Relaxed structures: Ag2Cu3

Films of Ag2Cu3 were cut with (001) or (101) faces. Each has the bulk's composition, and bare surfaces. The in-plane lattice was held at the bulk's, and all atoms relaxed.

Ag2Cu3 (I4/mmm), relaxed in PBEsol:
{"group": "I4/mmm", "cell": {"a": 2.783, "c": 17.414}, "sites": [["Ag", "4e", 0, 0, 0.1893], ["Cu", "2a", 0, 0, 0], ["Cu", "4e", 0, 0, 0.415]]}

The (001) surface of Ag2Cu3 (I4/mmm), 8.7 Å film, relaxed in r2SCAN:
5
Lattice="2.8054 0 0 0 2.8054 0 0 0 19.5928" pbc="T T F"
Ag 1.403 1.403 6.518
Cu 0 0 8.321
Cu 1.403 1.403 9.796
Cu 0 0 11.272
Ag 1.403 1.403 13.075

The (001) surface of Ag2Cu3 (I4/mmm), 8.7 Å film, relaxed in PBEsol:
5
Lattice="2.783 0 0 0 2.783 0 0 0 19.5928" pbc="T T F"
Ag 1.392 1.392 6.525
Cu 0 0 8.31
Cu 1.392 1.392 9.796
Cu 0 0 11.283
Ag 1.392 1.392 13.068

The (101) surface of Ag2Cu3 (I4/mmm), 8.2 Å film, relaxed in r2SCAN:
15
Lattice="2.8054 0 0 -1.4027 8.8764 0 0 0 20.7771" pbc="T T F"
Cu 1.403 1.131 6.793
Ag 1.403 5.395 7.109
Cu 1.403 8.229 7.675
Ag 0 3.002 7.98
Cu 0 6.678 8.918
Cu 1.403 0.803 9.201
Ag 1.403 4.69 9.942
Cu 1.403 7.992 10.389
Ag 0 2.418 10.835
Cu 0 6.305 11.576
Cu 1.403 0.43 11.859
Ag 1.403 4.106 12.797
Cu 1.403 7.756 13.102
Ag 0 1.713 13.668
Cu 0 5.977 13.984

The (101) surface of Ag2Cu3 (I4/mmm), 8.2 Å film, relaxed in PBEsol:
15
Lattice="2.783 0 0 -1.3915 8.8176 0 0 0 20.7771" pbc="T T F"
Cu 1.392 1.137 6.808
Ag 1.392 5.339 7.141
Cu 1.392 8.169 7.686
Ag 0 2.98 8.014
Cu 0 6.62 8.928
Cu 1.392 0.816 9.21
Ag 1.392 4.649 9.938
Cu 1.392 7.939 10.389
Ag 0 2.412 10.839
Cu 0 6.245 11.567
Cu 1.392 0.441 11.849
Ag 1.392 4.081 12.763
Cu 1.392 7.71 13.091
Ag 0 1.722 13.636
Cu 0 5.924 13.969
